Relaxed structures: MgTe

Films of MgTe with (110) faces were cut to different thicknesses. Each has the bulk's composition, and bare surfaces. The in-plane lattice was held at the bulk's, and all atoms relaxed.

The (110) surface of MgTe (F-43m), 16.1 Å film, relaxed in PBE (GPAW):
14
Lattice="6.5021 0 0 0 4.5977 0 0 0 26.8135" pbc="T T F"
Te 4.944 0 6.323
Mg 3.642 2.299 7.056
Mg 6.396 0 8.699
Te 1.528 2.299 8.839
Te 4.808 0 11.073
Mg 3.167 2.299 11.135
Mg 6.398 0 13.407
Te 1.525 2.299 13.407
Te 4.808 0 15.741
Mg 3.167 2.299 15.678
Te 1.528 2.299 17.974
Mg 6.396 0 18.114
Mg 3.642 2.299 19.758
Te 4.944 0 20.49

The (110) surface of MgTe (F-43m), 20.7 Å film, relaxed in PBE (GPAW):
18
Lattice="6.5021 0 0 0 4.5977 0 0 0 31.418" pbc="T T F"
Te 4.961 0 6.321
Mg 3.662 2.299 7.06
Mg 6.417 0 8.695
Te 1.549 2.299 8.845
Te 4.826 0 11.066
Mg 3.186 2.299 11.144
Mg 6.424 0 13.39
Te 1.55 2.299 13.422
Te 4.813 0 15.709
Mg 3.186 2.299 15.709
Mg 6.424 0 18.028
Te 1.55 2.299 17.996
Mg 3.186 2.299 20.274
Te 4.826 0 20.352
Te 1.549 2.299 22.573
Mg 6.417 0 22.723
Mg 3.662 2.299 24.358
Te 4.961 0 25.097
